Relaxed structures: Mn5Si3

In Mn5Si3, every Si atom was replaced by Ga, Ge or Sn. Each began in the structure of Mn5Si3, and the atoms and the lattice relaxed within its symmetry.

Mn5Si3 (P63/mcm), spin-polarized, relaxed in PBE (GPAW):
{"group": "P6_3/mcm", "cell": {"a": 6.901, "c": 4.794}, "sites": [["Mn", "4d", "1/3", "2/3", 0], ["Mn", "6g", 0, 0.2458, 0.25], ["Si", "6g", 0, 0.3968, 0.75]]}

Mn5Ge3 (P63/mcm), spin-polarized, relaxed in PBE (GPAW):
{"group": "P6_3/mcm", "cell": {"a": 7.139, "c": 4.972}, "sites": [["Ge", "6g", 0, 0.3942, 0.75], ["Mn", "4d", "1/3", "2/3", 0], ["Mn", "6g", 0, 0.2436, 0.25]]}

Mn5Ge3 (P63/mcm), held on the lattice of Mn5Si3, spin-polarized, relaxed in PBE (GPAW):
{"group": "P6_3/mcm", "cell": {"a": 6.902, "c": 4.793}, "sites": [["Ge", "6g", 0, 0.396, 0.75], ["Mn", "4d", "1/3", "2/3", 0], ["Mn", "6g", 0, 0.2384, 0.25]]}
